Relaxed structures from a DFT study of interstitial P in Sc2O3 (Ia-3)

They can include metastable forms and reference structures, such as a clean host or a free molecule. Learned potentials proposed many of the starting structures, and made any amorphous part.

A periodic cell (O48PSc32, charge +2, atomic moments summing to 0.7 μB), relaxed in r2SCAN:
81
Lattice="0 0 -9.8336 0 9.8336 0 9.8336 0 0" pbc="T T T"
Sc 9.816 0.018 -9.792
Sc 7.359 2.12 -9.812
Sc 2.44 2.834 -9.808
Sc 4.909 4.926 -9.807
Sc 9.816 4.898 -9.823
Sc 2.471 7.702 -9.776
O 3.561 1.344 -8.939
O 6.302 3.646 -8.874
O 1.361 6.197 -8.877
O 8.434 8.525 -8.942
O 8.915 1.407 -8.602
O 6.176 0.95 -8.472
O 0.92 3.543 -8.52
O 8.48 5.8 -8.483
O 5.82 6.34 -8.519
O 3.973 8.482 -8.539
O 3.61 4.006 -8.406
O 1.24 8.882 -8.199
Sc 9.716 7.266 -7.842
Sc 4.948 2.502 -7.715
Sc 2.907 0.114 -7.483
Sc 7.65 0.016 -7.412
Sc 2.101 4.93 -7.357
Sc 6.989 4.931 -7.346
Sc 9.746 2.493 -7.029
Sc 4.869 7.377 -7.025
O 1.313 1.01 -6.342
O 8.537 4.096 -6.267
O 3.632 5.846 -6.268
O 8.798 8.386 -6.268
O 6.104 8.902 -6.302
O 3.971 1.434 -6.198
O 8.128 1.492 -6.191
O 5.842 3.555 -6.184
O 0.946 6.543 -6.148
O 3.301 8.591 -5.867
O 1.365 3.687 -5.828
O 6.289 6.234 -5.828
Sc 0.825 8.973 -5.77
Sc 2.469 2.148 -4.961
Sc 4.862 0.01 -4.892
Sc 7.367 2.808 -4.899
Sc 4.946 4.89 -4.887
Sc 9.807 4.969 -4.902
Sc 7.314 7.716 -4.948
Sc 2.574 6.9 -4.806
P 9.218 0.555 -4.087
O 6.204 1.297 -3.98
O 3.499 3.637 -3.97
O 8.452 6.31 -3.929
O 1.472 8.459 -3.907
O 8.944 3.577 -3.6
O 4.048 6.271 -3.563
O 5.894 8.464 -3.607
O 3.514 0.968 -3.529
O 0.758 1.209 -3.517
O 6.201 3.976 -3.488
O 1.312 5.819 -3.483
O 8.704 9.015 -3.376
Sc 4.873 2.479 -2.805
Sc 0.081 7.305 -2.722
Sc 7.714 4.944 -2.454
Sc 6.932 0.08 -2.397
Sc 2.823 4.903 -2.401
Sc 2.14 9.777 -2.367
Sc 4.933 7.376 -2.072
Sc 9.774 2.531 -1.997
O 8.516 0.943 -1.357
O 1.278 3.984 -1.365
O 6.197 5.861 -1.373
O 3.639 8.883 -1.369
O 5.824 1.421 -1.289
O 3.966 3.536 -1.262
O 8.896 6.306 -1.266
O 0.965 8.422 -1.195
O 1.389 1.294 -0.925
O 8.408 3.646 -0.925
O 3.513 6.218 -0.893
O 6.302 8.565 -0.933
Sc 4.924 0.018 -0.012
Sc 7.34 7.022 -0.01
